Relaxed structures: WMoTe4

One point defect at a time was put into WMoTe4: Te vacancy (site 3 of 4); Mo interstitial. The perfect cell has 36 atoms. Its lattice was held, and the atoms relaxed.

A neutral Te vacancy (site 3 of 4) in WMoTe4 (P-3m1), 36-atom cell, relaxed in rev-vdW-DF2 (VASP):
{"group": "P31m", "cell": {"a": 6.123, "c": 28.175}, "sites": [["Mo", "1a", 0, 0, 0.8749], ["Mo", "2b", "1/3", "2/3", 0.8752], ["Mo", "3c", 0, 0.3333, 0.1253], ["Te", "1a", 0, 0, 0.0609], ["Te", "1a", 0, 0, 0.1898], ["Te", "1a", 0, 0, 0.6957], ["Te", "2b", "1/3", "2/3", 0.0609], ["Te", "2b", "1/3", "2/3", 0.1898], ["Te", "2b", "1/3", "2/3", 0.5608], ["Te", "2b", "1/3", "2/3", 0.6835], ["Te", "3c", 0, 0.3323, 0.4404], ["Te", "3c", 0, 0.3329, 0.9396], ["Te", "3c", 0, 0.3338, 0.3109], ["Te", "3c", 0, 0.3346, 0.8107], ["W", "1a", 0, 0, 0.3754], ["W", "2b", "1/3", "2/3", 0.3758], ["W", "3c", 0, 0.2899, 0.6233]]}

A neutral Mo interstitial in WMoTe4 (P-3m1), 36-atom cell, spin-polarized, relaxed in rev-vdW-DF2 (VASP):
37
Lattice="0 6.1229 0 -5.3026 -3.0614 0 0 0 28.1754" pbc="T T T"
Te -5.154 -1.106 1.708
Te -3.387 1.956 1.706
Te -1.62 5.017 1.708
Mo -5.154 0.935 3.517
Mo -1.621 0.936 3.518
Mo -3.387 3.995 3.517
Te -5.154 -1.105 5.326
Te -3.388 1.956 5.328
Te -1.62 5.016 5.326
Te -1.61 0.93 8.538
Te -5.154 0.933 8.578
Te -3.385 3.998 8.578
W -5.181 -1.123 10.389
W -3.35 1.934 10.374
W -1.618 5.048 10.389
Te -5.141 0.945 12.176
Te -1.621 0.936 12.249
Te -3.388 3.98 12.176
Te -4.84 -0.9 15.385
Te -1.64 4.642 15.385
Te -3.598 2.077 15.96
Mo -0.749 0.432 16.983
W -3.181 -1.714 17.61
W -0.106 3.612 17.61
W -2.525 1.458 18.228
Te -4.97 2.87 19.242
Te -3.726 -0.272 19.853
Te -1.627 3.362 19.853
Te -1.623 0.937 22.992
Te -5.153 0.953 23.052
Te -3.402 3.986 23.052
Mo -5.179 -1.11 24.834
Mo -3.369 1.945 24.847
Mo -1.628 5.04 24.834
Te -5.162 0.938 26.642
Te -3.394 4.001 26.642
Te -1.619 0.935 26.665
